Crystal record: FeNi5Pt (Imm2)

FeNi5Pt was derived from FeNi6 (Immm; itself made from Ni by substitution) by replacing 16.7% of the Ni by Pt in an ordered pattern.

Method
VASP relaxed the cell in PBEsol, with PBE PAW potentials (Fe, Ni, Pt), a 450 eV cutoff, Gaussian smearing of 0.1 eV. That geometry also served for r2SCAN (VASP). A copy was also relaxed with the machine-learned potential SevenNet-0.

Computing times, on virtual CPUs of a shared Intel Xeon server
Method | k-points | One run
PBEsol (VASP) | 14×14×14 | 4.1 min on 16 CPUs
r2SCAN (VASP) | 14×14×14 | 19 min on 12 CPUs
SevenNet-0 | n/a | under 1 s on 1 CPU
One run is the wall time to compute the 7-atom cell from scratch, at fixed geometry with those k-points, plus any analysis of its bands, orbitals and charges, which differs between methods.

The density of states is a broadened average over interpolated bands, and can be 20% or more from the value at the Fermi level itself. The spins were started parallel, and another order may lie lower.

Properties
Property | PBEsol | SevenNet-0 | r2SCAN
Formation energy (eV/atom) | −0.042 | −0.011 | n/a
Spin moment per atom (μB) | 0.87 | n/a | 0.98
Volume per atom (Å³) | 11.29 | 11.72 | n/a
Bulk modulus (GPa) | n/a | 235 | n/a
Density of states within 0.4 eV of E_F (states/eV per atom) | 1.29 | n/a | 0.96

It has no band gap in PBEsol, and the states at the Fermi level are mainly Ni d.

Stability
At 0 K, SevenNet-0 finds no imaginary vibration in a supercell of 56 atoms. Its PBEsol energy of mixing from FeNi6 and FePt6 in the Immm structure is −6 meV/atom.

Structure
The crystal is orthorhombic (Imm2). Its primitive cell in POSCAR format:
FeNi5Pt
1.0
-2.5549 0 0
0 3.4929 0
1.2775 -1.7464 -8.8544
Fe Pt Ni
1 1 5
Direct
0.0079 0.0079 0.0157
0.4283 0.4283 0.8566
0.8486 0.8486 0.6972
0.2815 0.2815 0.5631
0.7125 0.7125 0.425
0.1445 0.1445 0.2891
0.5766 0.5766 0.1533